Computed properties of La2Ag4InGa (R-3m)

The starting structure is that of CeAg2In (Fm-3m), with Ce replaced by La and half of the In replaced by Ga in one ordered arrangement.

LDA: plane-wave DFT (VASP), gave the structure
PET-MAD-S 1.6: machine-learned potential, relaxed for itself

Computing times, on virtual CPUs of a shared server
Method | k-points | One run
LDA (VASP) | 8×8×8 | 2.6 min on 4 CPUs
r2SCAN+D3(BJ) (VASP) | 8×8×8 | 8 min on 4 CPUs
PET-MAD-S 1.6 | n/a | under 1 s on 1 CPU
One run is the wall time to compute the 8-atom cell from scratch, at fixed geometry with those k-points, plus any analysis of its bands, orbitals and charges, which differs between methods.

A machine-learned potential finds that this structure, once disturbed, distorts and gains at least 42 meV per atom. The density of states is a broadened average over interpolated bands, and can be 20% or more from the value at the Fermi level itself.

The crystal is trigonal (R-3m). Its primitive cell in extended XYZ format, in Å:
8
Lattice="-4.9221 0 0 2.4611 -4.2627 0 2.4611 1.4209 8.0558" pbc="T T T"
Ga 0 0 0
Ag 0 0 3.018
Ag -2.461 -1.421 0.999
Ag 2.461 -1.421 7.056
Ag 0 -2.842 5.038
In 2.461 -1.421 4.028
La 0 -2.842 1.974
La 0 0 6.082

Property | LDA | PET-MAD-S 1.6
Formation energy (eV/atom) | −0.320 | −0.336
Volume per atom (Å³) | 21.13 | 22.57
Density of states at E_F (states/eV per atom) | 0.37 | n/a

It has no band gap in LDA.

At 0 K, PET-MAD-S 1.6 finds it unstable against strain.